Relaxed structures: SrFe2Se6

Hydrostatic pressure was applied to SrFe2Se6. The atoms and the lattice relaxed at each pressure.

SrFe2Se6 (P-31m), spin-polarized, unstable to distortion according to a learned potential, relaxed in r2SCAN (VASP) (doubtful):
{"group": "P-31m", "cell": {"a": 6.746, "c": 5.736}, "sites": [["Fe", "2d", "1/3", "2/3", 0.5], ["Se", "6k", 0, 0.4332, 0.254], ["Sr", "1a", 0, 0, 0]]}

SrFe2Se6 (P-31m), spin-polarized, unstable to distortion according to a learned potential, relaxed in MS0 (VASP) (doubtful):
{"group": "P-31m", "cell": {"a": 6.777, "c": 5.404}, "sites": [["Fe", "2d", "1/3", "2/3", 0.5], ["Se", "6k", 0, 0.4247, 0.253], ["Sr", "1a", 0, 0, 0]]}

SrFe2Se6 (P-31m), at 0.5 GPa, spin-polarized, relaxed in PBEsol (GPAW) (doubtful: the cell's symmetry or starting geometry may have kept it from a lower structure):
{"group": "P-31m", "cell": {"a": 6.484, "c": 5.518}, "sites": [["Fe", "2d", "1/3", "2/3", 0.5], ["Se", "6k", 0, 0.4286, 0.2577], ["Sr", "1a", 0, 0, 0]]}

SrFe2Se6 (P-31m), at 0.5 GPa, spin-polarized, relaxed in r2SCAN (VASP) (doubtful):
{"group": "P-31m", "cell": {"a": 6.737, "c": 5.541}, "sites": [["Fe", "2d", "1/3", "2/3", 0.5], ["Se", "6k", 0, 0.4252, 0.2546], ["Sr", "1a", 0, 0, 0]]}

SrFe2Se6 (P-31m), at 0.5 GPa, spin-polarized, relaxed in MS0 (VASP) (doubtful):
{"group": "P-31m", "cell": {"a": 6.761, "c": 5.364}, "sites": [["Fe", "2d", "1/3", "2/3", 0.5], ["Se", "6k", 0, 0.4239, 0.2511], ["Sr", "1a", 0, 0, 0]]}

SrFe2Se6 (P-31m), at 1 GPa, spin-polarized, relaxed in PBEsol (GPAW) (doubtful: the cells may differ in a second way, such as a distortion that only some of them made, so their differences needn't come from the stated change):
{"group": "P-31m", "cell": {"a": 6.633, "c": 5.174}, "sites": [["Fe", "2d", "1/3", "2/3", 0.5], ["Se", "6k", 0, 0.4184, 0.247], ["Sr", "1a", 0, 0, 0]]}

SrFe2Se6 (P-31m), at 1 GPa, spin-polarized, relaxed in r2SCAN (VASP) (doubtful):
{"group": "P-31m", "cell": {"a": 6.72, "c": 5.507}, "sites": [["Fe", "2d", "1/3", "2/3", 0.5], ["Se", "6k", 0, 0.4242, 0.2537], ["Sr", "1a", 0, 0, 0]]}

SrFe2Se6 (P-31m), at 1 GPa, spin-polarized, relaxed in MS0 (VASP):
{"group": "P-31m", "cell": {"a": 6.766, "c": 5.26}, "sites": [["Fe", "2d", "1/3", "2/3", 0.5], ["Se", "6k", 0, 0.422, 0.2458], ["Sr", "1a", 0, 0, 0]]}

SrFe2Se6 (P-31m), at 1.5 GPa, spin-polarized, relaxed in PBEsol (GPAW) (doubtful: the cells may differ in a second way, such as a distortion that only some of them made, so their differences needn't come from the stated change):
{"group": "P-31m", "cell": {"a": 6.647, "c": 4.951}, "sites": [["Fe", "2d", "1/3", "2/3", 0.5], ["Se", "6k", 0, 0.4085, 0.2432], ["Sr", "1a", 0, 0, 0]]}

SrFe2Se6 (P-31m), at 1.5 GPa, spin-polarized, relaxed in r2SCAN (VASP) (doubtful):
{"group": "P-31m", "cell": {"a": 6.703, "c": 5.481}, "sites": [["Fe", "2d", "1/3", "2/3", 0.5], ["Se", "6k", 0, 0.4234, 0.253], ["Sr", "1a", 0, 0, 0]]}

SrFe2Se6 (P-31m), at 1.5 GPa, spin-polarized, relaxed in MS0 (VASP) (doubtful):
{"group": "P-31m", "cell": {"a": 6.758, "c": 5.217}, "sites": [["Fe", "2d", "1/3", "2/3", 0.5], ["Se", "6k", 0, 0.4211, 0.2436], ["Sr", "1a", 0, 0, 0]]}
